Relaxed structures: Cd5Zn2STe6

In Cd5Zn2STe6, one Te atom in 12 (site 6 of 6) was replaced by As, Sb or Bi. All runs used one cell of 28 atoms, in which the atoms and the lattice relaxed.

Cd5Zn2STe6 (P1), relaxed in r2SCAN:
28
Lattice="-7.3966 2.2381 -0.0198 -0.0007 8.9499 0 1.3095 -4.475 -13.3834" pbc="T T T"
Te -1.372 0 -13.167
Te -1.373 4.475 -13.167
Cd -1.97 -2.237 -11.566
Cd -1.97 2.237 -11.566
Te -4.745 2.238 -11.005
Te -4.745 6.713 -11.005
Zn -5.345 0 -9.667
Zn -5.345 4.475 -9.667
Te -0.53 -2.238 -9.147
Te -0.531 2.237 -9.147
Cd -1.314 0 -7.63
Cd -1.314 4.475 -7.63
Te -4.106 0.001 -7.325
Te -4.107 4.476 -7.325
Cd -4.741 2.238 -5.731
Cd -4.742 6.713 -5.731
Te -0.096 0 -5.084
Te -0.096 4.475 -5.084
Cd -0.705 2.237 -3.485
Cd -0.705 6.712 -3.485
Te -3.545 2.238 -3.171
Te -3.545 6.713 -3.171
Zn -4.314 4.476 -1.907
Zn -4.314 8.951 -1.907
S -6.605 4.475 -1.4
S -6.606 8.95 -1.4
Cd -7.25 2.238 -0.201
Cd -7.251 6.713 -0.201

Cd5Zn2STe6 (P1), relaxed in PBEsol:
28
Lattice="-7.3274 2.2178 -0.018 -0.0014 8.8664 -0.0002 1.3004 -4.433 -13.2482" pbc="T T T"
Te -1.36 0 -13.033
Te -1.36 4.434 -13.033
Cd -1.949 -2.216 -11.447
Cd -1.95 2.217 -11.447
Te -4.698 2.217 -10.896
Te -4.698 6.65 -10.896
Zn -5.29 0.001 -9.571
Zn -5.291 4.434 -9.571
Te -0.525 -2.217 -9.052
Te -0.526 2.216 -9.052
Cd -1.3 0 -7.551
Cd -1.301 4.433 -7.551
Te -4.064 0.002 -7.247
Te -4.065 4.435 -7.247
Cd -4.691 2.218 -5.67
Cd -4.691 6.652 -5.67
Te -0.088 0 -5.034
Te -0.089 4.433 -5.034
Cd -0.693 2.217 -3.452
Cd -0.694 6.65 -3.453
Te -3.503 2.218 -3.137
Te -3.504 6.651 -3.137
Zn -4.278 4.435 -1.89
Zn -4.279 8.868 -1.89
S -6.552 4.434 -1.382
S -6.553 8.867 -1.382
Cd -7.191 2.218 -0.199
Cd -7.191 6.651 -0.199

As substituting for Te (site 6 of 6) in Cd5Zn2STe6 (P1), 1 in 12, relaxed in r2SCAN:
28
Lattice="-7.3508 2.2045 0.0069 0.0015 8.8228 0.0006 1.348 -4.4121 -13.4131" pbc="T T T"
Cd -5.749 -2.204 -13.376
Te -1.328 -0.028 -13.159
Te -1.295 4.446 -13.165
Cd -1.958 2.222 -11.591
Cd -2.155 -2.223 -11.541
Te -4.702 2.209 -10.973
As -4.696 6.616 -10.991
Zn -5.234 -0.176 -9.797
Zn -5.236 4.592 -9.779
Te -0.492 -2.219 -9.23
Te -0.474 2.213 -9.19
Cd -1.271 -0.019 -7.67
Cd -1.281 4.424 -7.647
Te -4.068 -0.009 -7.382
Te -4.066 4.415 -7.367
Cd -4.683 2.199 -5.742
Cd -4.666 6.618 -5.722
Te -0.078 -0.004 -5.121
Te -0.065 4.412 -5.104
Cd -0.677 2.198 -3.463
Cd -0.663 6.622 -3.453
Te -3.51 2.202 -3.176
Te -3.496 6.618 -3.16
Zn -4.28 4.412 -1.867
Zn -4.274 8.82 -1.857
S -6.559 4.397 -1.361
S -6.554 8.836 -1.346
Cd -7.187 6.61 -0.149

As substituting for Te (site 6 of 6) in Cd5Zn2STe6 (P1), 1 in 12, relaxed in PBEsol:
28
Lattice="-7.2825 2.187 0.0085 -0.0003 8.7471 0.0007 1.3394 -4.3747 -13.2648" pbc="T T T"
Cd -5.701 -2.183 -13.237
Te -1.312 -0.029 -13.009
Te -1.277 4.411 -13.019
Cd -1.934 2.205 -11.462
Cd -2.124 -2.203 -11.408
As -4.648 6.56 -10.874
Te -4.655 2.192 -10.848
Zn -5.183 -0.167 -9.688
Zn -5.185 4.545 -9.672
Te -0.483 -2.196 -9.122
Te -0.469 2.192 -9.083
Cd -1.264 -0.019 -7.583
Cd -1.271 4.386 -7.566
Te -4.032 -0.006 -7.296
Te -4.029 4.377 -7.284
Cd -4.635 2.182 -5.674
Cd -4.619 6.561 -5.659
Te -0.072 -0.004 -5.063
Te -0.06 4.372 -5.05
Cd -0.667 2.18 -3.428
Cd -0.653 6.562 -3.421
Te -3.47 2.184 -3.137
Te -3.456 6.561 -3.125
Zn -4.243 4.375 -1.847
Zn -4.239 8.743 -1.838
S -6.506 4.361 -1.34
S -6.503 8.761 -1.327
Cd -7.128 6.556 -0.146

Sb substituting for Te (site 6 of 6) in Cd5Zn2STe6 (P1), 1 in 12, relaxed in r2SCAN:
28
Lattice="-7.376 2.2144 0.0132 0.0045 8.8724 -0.0008 1.3634 -4.4344 -13.5092" pbc="T T T"
Te -1.301 0.015 -13.278
Te -1.283 4.444 -13.283
Cd -1.99 -2.216 -11.687
Cd -1.932 2.238 -11.666
Te -4.698 2.221 -11.068
Sb -4.692 6.65 -11.065
Zn -5.264 -0.05 -9.741
Zn -5.284 4.485 -9.728
Te -0.502 -2.213 -9.264
Te -0.5 2.196 -9.232
Cd -1.298 -0.023 -7.686
Cd -1.285 4.439 -7.721
Te -4.091 0.016 -7.359
Te -4.07 4.412 -7.365
Cd -4.696 6.644 -5.757
Cd -4.703 2.221 -5.707
Te -0.074 4.433 -5.17
Te -0.084 0.001 -5.143
Cd -0.681 2.23 -3.515
Cd -0.67 6.642 -3.521
Te -3.512 2.218 -3.16
Te -3.504 6.652 -3.199
Zn -4.289 4.451 -1.892
Zn -4.278 8.855 -1.888
S -6.578 4.446 -1.406
S -6.569 8.859 -1.411
Cd -7.208 6.654 -0.173
Cd -7.138 2.21 -0.101

Sb substituting for Te (site 6 of 6) in Cd5Zn2STe6 (P1), 1 in 12, relaxed in PBEsol:
28
Lattice="-7.301 2.1932 0.016 0.0067 8.795 -0.0015 1.3542 -4.3943 -13.3751" pbc="T T T"
Te -1.286 0.02 -13.144
Te -1.263 4.407 -13.144
Cd -1.963 -2.191 -11.571
Cd -1.911 2.221 -11.544
Te -4.649 2.203 -10.959
Sb -4.641 6.591 -10.954
Zn -5.201 -0.043 -9.648
Zn -5.222 4.441 -9.634
Te -0.497 -2.195 -9.173
Te -0.492 2.174 -9.137
Cd -1.283 -0.025 -7.608
Cd -1.266 4.4 -7.646
Te -4.048 0.015 -7.281
Te -4.023 4.369 -7.288
Cd -4.637 6.583 -5.701
Cd -4.646 2.199 -5.644
Te -0.077 0 -5.092
Te -0.064 4.394 -5.122
Cd -0.668 2.211 -3.486
Cd -0.654 6.583 -3.49
Te -3.459 6.593 -3.167
Te -3.467 2.197 -3.121
Zn -4.249 4.413 -1.874
Zn -4.234 8.775 -1.867
S -6.521 4.405 -1.385
S -6.509 8.781 -1.39
Cd -7.14 6.596 -0.171
Cd -7.073 2.19 -0.102

Bi substituting for Te (site 6 of 6) in Cd5Zn2STe6 (P1), 1 in 12, spin-polarized, relaxed in r2SCAN:
28
Lattice="-7.4058 2.208 0.0104 0.0096 8.8634 -0.0023 1.3622 -4.427 -13.5613" pbc="T T T"
Te -1.301 4.437 -13.354
Te -1.301 0.03 -13.348
Cd -1.951 -2.2 -11.75
Cd -1.926 2.239 -11.718
Te -4.708 2.213 -11.134
Bi -4.715 6.639 -11.116
Zn -5.305 0.019 -9.696
Zn -5.34 4.404 -9.702
Te -0.506 -2.208 -9.298
Te -0.521 2.181 -9.266
Cd -1.289 4.434 -7.758
Cd -1.309 -0.03 -7.697
Te -4.097 0.019 -7.354
Te -4.078 4.401 -7.38
Cd -4.728 6.631 -5.773
Cd -4.72 2.224 -5.701
Te -0.077 0.004 -5.162
Te -0.079 4.427 -5.206
Cd -0.677 6.632 -3.553
Cd -0.684 2.233 -3.539
Te -3.516 2.215 -3.163
Te -3.514 6.644 -3.223
Zn -4.302 4.45 -1.91
Zn -4.297 8.842 -1.905
S -6.594 8.837 -1.451
S -6.598 4.447 -1.436
Cd -7.194 2.201 -0.161
Cd -7.241 6.647 -0.2

Bi substituting for Te (site 6 of 6) in Cd5Zn2STe6 (P1), 1 in 12, spin-polarized, relaxed in PBEsol:
28
Lattice="-7.3162 2.1934 0.0169 0.0125 8.8145 -0.0034 1.357 -4.4004 -13.4097" pbc="T T T"
Te -1.276 0.045 -13.194
Te -1.259 4.415 -13.188
Cd -1.916 -2.176 -11.635
Cd -1.898 2.233 -11.575
Te -4.647 2.205 -11.007
Bi -4.653 6.602 -10.968
Zn -5.226 0.026 -9.607
Zn -5.259 4.377 -9.602
Te -0.51 -2.201 -9.198
Te -0.511 2.162 -9.15
Cd -1.266 4.406 -7.674
Cd -1.295 -0.039 -7.616
Te -4.056 0.022 -7.264
Te -4.023 4.369 -7.285
Cd -4.655 6.592 -5.713
Cd -4.653 2.209 -5.628
Te -0.075 0.002 -5.104
Te -0.067 4.403 -5.146
Cd -0.667 2.221 -3.508
Cd -0.651 6.595 -3.518
Te -3.457 6.606 -3.184
Te -3.466 2.202 -3.113
Zn -4.252 4.428 -1.89
Zn -4.232 8.787 -1.879
S -6.527 4.42 -1.407
S -6.512 8.787 -1.42
Cd -7.094 2.185 -0.157
Cd -7.153 6.609 -0.192
